Relaxed structures: Li2FCl

Films of Li2FCl with (11-20) faces were cut to different thicknesses. Each has the bulk's composition, and bare surfaces. Indices refer to the conventional cell of the ordered crystal (P3m1). The in-plane lattice was held at the bulk's, and all atoms relaxed.

Li2FCl (P3m1), relaxed in PBE:
{"group": "P3m1", "cell": {"a": 3.555, "c": 5.682}, "sites": [["Cl", "1b", "1/3", "2/3", 0.5022], ["F", "1a", 0, 0, 0.9958], ["Li", "1a", 0, 0, 0.6734], ["Li", "1b", "1/3", "2/3", 0.0786]]}

The (11-20) surface of Li2FCl (P3m1), 7.1 Å film, relaxed in PBE:
16
Lattice="5.6821 0 0 0 6.1574 0 0 0 18.3323" pbc="T T F"
Cl 2.836 0.956 6.109
Li 1.817 2.912 6.634
Li 4.95 1.259 7.063
F 0.101 2.87 7.081
Li 1.913 0.093 8.089
F 0.056 0.044 8.272
Cl 2.878 4.142 8.286
Li 5.337 4.144 8.347
Cl 2.878 1.063 10.046
Li 5.337 1.065 9.985
F 0.056 3.122 10.06
Li 1.913 3.172 10.243
Li 4.95 4.338 11.269
F 0.101 5.949 11.251
Li 1.817 5.991 11.698
Cl 2.836 4.035 12.223

The (11-20) surface of Li2FCl (P3m1), 10.7 Å film, relaxed in PBE:
24
Lattice="5.6821 0 0 0 6.1574 0 0 0 21.8871" pbc="T T F"
Cl 2.778 0.954 6.09
Li 1.68 2.854 6.633
Li 4.779 1.209 7.298
F 0.04 2.76 7.307
Li 1.842 0.075 8.044
Cl 2.865 4.162 8.125
Li 5.284 4.102 8.531
F 0.031 6.146 8.465
Cl 2.944 1.09 9.906
Li 5.408 1.064 10.114
Li 2.015 3.2 10.063
F 0.166 3.17 10.205
F 0.166 0.092 11.682
Li 2.015 0.122 11.824
Li 5.408 4.142 11.773
Cl 2.944 4.168 11.981
Li 5.284 1.024 13.356
F 0.031 3.068 13.423
Cl 2.865 1.083 13.762
Li 1.842 3.154 13.843
Li 4.779 4.288 14.589
F 0.04 5.839 14.58
Li 1.68 5.933 15.254
Cl 2.778 4.033 15.798

The (11-20) surface of Li2FCl (P3m1), 14.2 Å film, relaxed in PBE:
32
Lattice="5.6821 0 0 0 6.1574 0 0 0 25.442" pbc="T T F"
Cl 2.69 0.946 6.124
Li 1.532 2.796 6.69
Li 4.602 1.157 7.51
F 5.636 2.661 7.505
Li 1.726 0.044 8.046
Cl 2.793 4.157 8.074
F 5.648 6.071 8.619
Li 5.188 4.058 8.671
Cl 2.946 1.104 9.84
Li 1.976 3.193 10.012
Li 5.405 1.063 10.248
F 0.163 3.133 10.347
Li 2.096 0.133 11.773
Cl 3.034 4.204 11.814
F 0.246 0.126 11.86
Li 5.458 4.149 11.926
Li 5.458 1.071 13.516
Cl 3.034 1.126 13.628
F 0.246 3.205 13.582
Li 2.096 3.211 13.669
F 0.163 0.055 15.095
Li 5.405 4.141 15.194
Li 1.976 0.115 15.43
Cl 2.946 4.183 15.602
Li 5.188 0.979 16.771
F 5.648 2.992 16.823
Cl 2.793 1.079 17.368
Li 1.726 3.123 17.396
Li 4.602 4.236 17.932
F 5.636 5.74 17.937
Li 1.532 5.874 18.752
Cl 2.69 4.025 19.318
